Relaxed structures: Na2UF8

Biaxial strain was applied to Na2UF8 in the (001) plane. Positive strain is tensile. Indices refer to the conventional cell of the ordered crystal (I4/mmm). The atoms and the rest of the lattice relaxed, so that the only stress is the imposed one.

Na2UF8 (I4/mmm), unstable to distortion according to a learned potential, relaxed in HSE06:
{"group": "I4/mmm", "cell": {"a": 5.608, "c": 10.493}, "sites": [["F", "16m", 0.2153, 0.2153, 0.117], ["Na", "4d", 0, 0.5, 0.25], ["U", "2a", 0, 0, 0]]}

Na2UF8 (I4/mmm), unstable to distortion according to a learned potential, relaxed in PBEsol:
{"group": "I4/mmm", "cell": {"a": 5.589, "c": 10.467}, "sites": [["F", "16m", 0.2176, 0.2176, 0.1179], ["Na", "4d", 0, 0.5, 0.25], ["U", "2a", 0, 0, 0]]}

Na2UF8 (I4/mmm), unstable to distortion according to a learned potential, relaxed in r2SCAN:
{"group": "I4/mmm", "cell": {"a": 5.497, "c": 10.467}, "sites": [["F", "16m", 0.2215, 0.2215, 0.1182], ["Na", "4d", 0, 0.5, 0.25], ["U", "2a", 0, 0, 0]]}

Na2UF8 (I4/mmm), unstable to distortion according to a learned potential, relaxed in PBEsol+SOC:
{"group": "I4/mmm", "cell": {"a": 5.587, "c": 10.456}, "sites": [["F", "16m", 0.2173, 0.2173, 0.1178], ["Na", "4d", 0, 0.5, 0.25], ["U", "2a", 0, 0, 0]]}

Na2UF8 (I4/mmm), unstable to distortion according to a learned potential, relaxed in r2SCAN+D3(BJ)+SOC:
{"group": "I4/mmm", "cell": {"a": 5.435, "c": 10.443}, "sites": [["F", "16m", 0.2235, 0.2235, 0.1181], ["Na", "4d", 0, 0.5, 0.25], ["U", "2a", 0, 0, 0]]}

Na2UF8 (I4/mmm), +1.2% biaxial strain in the (001) plane, relaxed in HSE06:
{"group": "I4/mmm", "cell": {"a": 5.676, "c": 10.442}, "sites": [["F", "16m", 0.2129, 0.2129, 0.1174], ["Na", "4d", 0, 0.5, 0.25], ["U", "2a", 0, 0, 0]]}

Na2UF8 (I4/mmm), +1.2% biaxial strain in the (001) plane, relaxed in PBEsol:
{"group": "I4/mmm", "cell": {"a": 5.656, "c": 10.413}, "sites": [["F", "16m", 0.2152, 0.2152, 0.1184], ["Na", "4d", 0, 0.5, 0.25], ["U", "2a", 0, 0, 0]]}

Na2UF8 (I4/mmm), +1.2% biaxial strain in the (001) plane, relaxed in r2SCAN:
{"group": "I4/mmm", "cell": {"a": 5.564, "c": 10.413}, "sites": [["F", "16m", 0.219, 0.219, 0.1187], ["Na", "4d", 0, 0.5, 0.25], ["U", "2a", 0, 0, 0]]}

Na2UF8 (I4/mmm), +1.2% biaxial strain in the (001) plane, relaxed in r2SCAN+D3(BJ)+SOC:
{"group": "I4/mmm", "cell": {"a": 5.5, "c": 10.389}, "sites": [["F", "16m", 0.2211, 0.2211, 0.1186], ["Na", "4d", 0, 0.5, 0.25], ["U", "2a", 0, 0, 0]]}

Na2UF8 (I4/mmm), +2.4% biaxial strain in the (001) plane, relaxed in HSE06:
{"group": "I4/mmm", "cell": {"a": 5.743, "c": 10.393}, "sites": [["F", "16m", 0.2106, 0.2106, 0.1179], ["Na", "4d", 0, 0.5, 0.25], ["U", "2a", 0, 0, 0]]}

Na2UF8 (I4/mmm), +2.4% biaxial strain in the (001) plane, relaxed in PBEsol:
{"group": "I4/mmm", "cell": {"a": 5.723, "c": 10.362}, "sites": [["F", "16m", 0.2128, 0.2128, 0.1189], ["Na", "4d", 0, 0.5, 0.25], ["U", "2a", 0, 0, 0]]}

Na2UF8 (I4/mmm), +2.4% biaxial strain in the (001) plane, relaxed in r2SCAN:
{"group": "I4/mmm", "cell": {"a": 5.63, "c": 10.362}, "sites": [["F", "16m", 0.2166, 0.2166, 0.1192], ["Na", "4d", 0, 0.5, 0.25], ["U", "2a", 0, 0, 0]]}

Na2UF8 (I4/mmm), +2.4% biaxial strain in the (001) plane, relaxed in r2SCAN+D3(BJ)+SOC:
{"group": "I4/mmm", "cell": {"a": 5.565, "c": 10.338}, "sites": [["F", "16m", 0.2187, 0.2187, 0.1191], ["Na", "4d", 0, 0.5, 0.25], ["U", "2a", 0, 0, 0]]}

Na2UF8 (I4/mmm), +3.6% biaxial strain in the (001) plane, relaxed in HSE06:
{"group": "I4/mmm", "cell": {"a": 5.811, "c": 10.345}, "sites": [["F", "16m", 0.2083, 0.2083, 0.1184], ["Na", "4d", 0, 0.5, 0.25], ["U", "2a", 0, 0, 0]]}

Na2UF8 (I4/mmm), +3.6% biaxial strain in the (001) plane, relaxed in PBEsol:
{"group": "I4/mmm", "cell": {"a": 5.79, "c": 10.313}, "sites": [["F", "16m", 0.2105, 0.2105, 0.1194], ["Na", "4d", 0, 0.5, 0.25], ["U", "2a", 0, 0, 0]]}

Na2UF8 (I4/mmm), +3.6% biaxial strain in the (001) plane, relaxed in r2SCAN:
{"group": "I4/mmm", "cell": {"a": 5.696, "c": 10.314}, "sites": [["F", "16m", 0.2143, 0.2143, 0.1197], ["Na", "4d", 0, 0.5, 0.25], ["U", "2a", 0, 0, 0]]}

Na2UF8 (I4/mmm), +3.6% biaxial strain in the (001) plane, relaxed in PBEsol+SOC:
{"group": "I4/mmm", "cell": {"a": 5.788, "c": 10.302}, "sites": [["F", "16m", 0.2102, 0.2102, 0.1193], ["Na", "4d", 0, 0.5, 0.25], ["U", "2a", 0, 0, 0]]}

Na2UF8 (I4/mmm), +3.6% biaxial strain in the (001) plane, relaxed in r2SCAN+D3(BJ)+SOC:
{"group": "I4/mmm", "cell": {"a": 5.63, "c": 10.289}, "sites": [["F", "16m", 0.2163, 0.2163, 0.1196], ["Na", "4d", 0, 0.5, 0.25], ["U", "2a", 0, 0, 0]]}

Na2UF8 (I4/mmm), +3.6% biaxial strain in the (001) plane, other dimensions held, relaxed in HSE06:
{"group": "I4/mmm", "cell": {"a": 5.811, "c": 10.493}, "sites": [["F", "16m", 0.2081, 0.2081, 0.1172], ["Na", "4d", 0, 0.5, 0.25], ["U", "2a", 0, 0, 0]]}

Na2UF8 (I4/mmm), +3.6% biaxial strain in the (001) plane, other dimensions held, relaxed in PBEsol:
{"group": "I4/mmm", "cell": {"a": 5.79, "c": 10.467}, "sites": [["F", "16m", 0.2103, 0.2103, 0.1181], ["Na", "4d", 0, 0.5, 0.25], ["U", "2a", 0, 0, 0]]}

Na2UF8 (I4/mmm), +3.6% biaxial strain in the (001) plane, other dimensions held, relaxed in r2SCAN:
{"group": "I4/mmm", "cell": {"a": 5.696, "c": 10.467}, "sites": [["F", "16m", 0.2141, 0.2141, 0.1185], ["Na", "4d", 0, 0.5, 0.25], ["U", "2a", 0, 0, 0]]}

Na2UF8 (I4/mmm), +3.6% biaxial strain in the (001) plane, other dimensions held, relaxed in r2SCAN+D3(BJ)+SOC:
{"group": "I4/mmm", "cell": {"a": 5.63, "c": 10.444}, "sites": [["F", "16m", 0.2161, 0.2161, 0.1184], ["Na", "4d", 0, 0.5, 0.25], ["U", "2a", 0, 0, 0]]}
